Crystal record: Ir2Ni2GeSi (P-6m2)

This crystal was derived from Pd2Ni2GeSi (P-6m2; itself made from Ni2Si by substitution) by replacing Pd by Ir.

The geometry is from PBE (VASP, 500 eV cutoff) under symmetry constraints. Values from the machine-learned potential MACE-MPA-0 follow a separate relaxation.

Computing times, on virtual CPUs of a shared server
Method | k-points | One run
PBE (VASP) | 11×11×7 | 3.3 min on 1 CPU
MACE-MPA-0 | n/a | under 1 s on 1 CPU
One run is the wall time to compute the 6-atom cell from scratch, at fixed geometry with those k-points, plus any analysis of its bands, orbitals and charges, which differs between methods.

A machine-learned potential finds that this structure, once disturbed, distorts and gains at least 69 meV per atom. The density of states is a broadened average over interpolated bands, and can be 20% or more from the value at the Fermi level itself. The properties listed below are for a state with no moment on Ni.

The crystal is hexagonal (P-6m2). Its primitive cell in extended XYZ format, in Å:
6
Lattice="4.0204 0 0 -2.0102 3.4818 0 0 0 5.4881" pbc="T T T"
Si 2.01 1.161 0
Ni 0 2.321 0
Ni 2.01 1.161 2.744
Ge 0 2.321 2.744
Ir 0 0 1.347
Ir 0 0 4.141

Property | Method and value
Formation energy (eV/atom) | PBE gives −0.298, MACE-MPA-0 gives −0.288
Volume per atom (Å³) | PBE gives 12.80, MACE-MPA-0 gives 12.65
Bulk modulus (GPa) | MACE-MPA-0 gives 263
Density of states at E_F (states/eV per atom) | PBE gives 0.52

It has no band gap in PBE, and the states at the Fermi level are mainly Ir d and Ni d.

At 0 K, MACE-MPA-0 finds it unstable, with imaginary vibration at the zone centre (down to 98i cm⁻¹).